LaIr2GeSi (I4mm)

LaIr2GeSi was built from LaCo2GeSi (I4mm) by replacing Co by Ir.

How was it computed?
Structure relaxed by r2SCAN in our DFT code. Relaxed separately: PBEsol (our DFT code).

Computing times, on virtual CPUs of a shared AMD EPYC server
Method | k-points | One run
r2SCAN (our DFT code) | 10×10×10 | 58 s on 1 CPU
PBEsol (our DFT code) | 10×10×10 | 43 s on 1 CPU
r2SCAN+rVV10 (VASP) | 10×10×10 | not given
HSE06 (our DFT code) | 8×8×8 | 49 s on 6 CPUs
HSE12s (our DFT code) | 8×8×8 | 62 s on 6 CPUs
One run is the wall time to compute the 5-atom cell from scratch, at fixed geometry with those k-points, plus any analysis of its bands, orbitals and charges, which differs between methods.

The plasma energy is the unscreened one, from the bands' slopes on the Fermi surface, which was sampled on a fine grid of its own, and not on the k-mesh. It is not the plasmon's energy, which is shifted by transitions between bands. Among metals that have been measured, Drude fits to optical data mostly come within 10% of such values for simple and noble metals. They are up to about 40% lower for transition metals and their compounds, and lower still for strongly correlated ones. The mean over directions is a root mean square, and can be far from the value in any one direction: here the values in the basal plane and along c differ by a factor of up to 1.7. Spin-orbit coupling can matter with Ir: in tests on metals with 5d elements, it lowered the plasma energy by 5% typically and 17% at most. The resistivity is only the part that phonons cause in a perfect, ordered crystal, by the Boltzmann equation with harmonic phonons and no thermal expansion. In tests, half of 74 compounds measured 1.1 to 2 times r2SCAN's value, or 1.2 to 2.1 times PBEsol's, in part from their defects. A quarter measured more, carbides often several times as much, and a few about a third less than was computed. Spin-orbit coupling is left out, and can matter with Ir: in tests with Ta, W, Re, Ir and Pt, leaving it out put the resistivity 4 to 36% low. The mean over directions is the inverse of the mean conductivity, and is near a polycrystal's value.

Where are the atoms?
The crystal is tetragonal, I4mm (No. 107), with a = 4.160 Å, c = 10.500 Å. Its sites are Si 2a (0, 0, 0.3680); Ir 4b (0, 1/2, 0.2565); Ge 2a (0, 0, 0.6245); La 2a (0, 0, 0.0008).

What does the calculation predict?
Property | r2SCAN | PBEsol
Formation energy (eV/atom) | −0.997 | −0.940
Volume per atom (Å³) | 18.17 | 17.75
Resistivity from phonons at 300 K (mean over directions), in μΩ cm | 17.3 | 22.1
Drude plasma energy (mean over directions), in eV | 4.10 | 3.96

It has no band gap in r2SCAN, and the states at the Fermi level are mainly La d and Ir d. It has none in HSE06 or HSE12s either.

What is known of its stability?
At 0 K, r2SCAN finds no imaginary vibration in a supercell of 320 atoms.